Relaxed structures: ZnTe

The outermost plane of Te on both faces of a (10-10) film of ZnTe was replaced by O, S or Se. The film has 12 atoms in its cell. They relaxed, at the in-plane lattice that an earlier step gave it.

A (10-10) film of ZnTe, about 11 Å thick, relaxed in PBE (VASP):
12
Lattice="4.3596 0 0 0 7.1755 0 0 0 21.7856" pbc="T T F"
Te 2.18 4.429 6.256
Zn 2.18 6.834 7.112
Zn 0 3.767 7.632
Te 0 0.987 7.769
Te 0 4.551 10.216
Zn 0 0.063 10.316
Zn 2.18 3.651 11.47
Te 2.18 0.963 11.57
Te 2.18 4.574 14.017
Zn 2.18 0.179 14.154
Zn 0 3.246 14.673
Te 0 0.841 15.529

A (10-10) film of ZnTe, about 11 Å thick, with O for the outermost Te, relaxed in PBE (VASP):
12
Lattice="4.3596 0 0 0 7.1755 0 0 0 22.2706" pbc="T T F"
O 2.18 4.532 7.699
Zn 2.18 6.411 7.657
Te 0 0.844 7.804
Zn 0 3.959 8.059
Zn 0 0.204 10.409
Te 0 4.68 10.616
Te 2.18 1.092 11.655
Zn 2.18 3.792 11.861
Zn 2.18 0.371 14.212
Te 2.18 4.431 14.466
O 0 0.944 14.572
Zn 0 2.823 14.614

A (10-10) film of ZnTe, about 11 Å thick, with S for the outermost Te, relaxed in PBE (VASP):
12
Lattice="4.3596 0 0 0 7.1755 0 0 0 22.2706" pbc="T T F"
S 2.18 4.462 7.061
Zn 2.18 6.672 7.469
Te 0 0.951 7.888
Zn 0 3.813 7.961
Zn 0 0.129 10.474
Te 0 4.603 10.543
Te 2.18 1.015 11.727
Zn 2.18 3.717 11.797
Zn 2.18 0.225 14.309
Te 2.18 4.539 14.383
Zn 0 3.084 14.801
S 0 0.874 15.21

A (10-10) film of ZnTe, about 11 Å thick, with Se for the outermost Te, relaxed in PBE (VASP):
12
Lattice="4.3596 0 0 0 7.1755 0 0 0 22.2706" pbc="T T F"
Se 2.18 4.441 6.816
Zn 2.18 6.734 7.42
Te 0 0.967 7.933
Zn 0 3.797 7.926
Zn 0 0.106 10.504
Te 0 4.584 10.51
Te 2.18 0.996 11.761
Zn 2.18 3.694 11.767
Zn 2.18 0.209 14.344
Te 2.18 4.555 14.338
Zn 0 3.147 14.85
Se 0 0.853 15.455
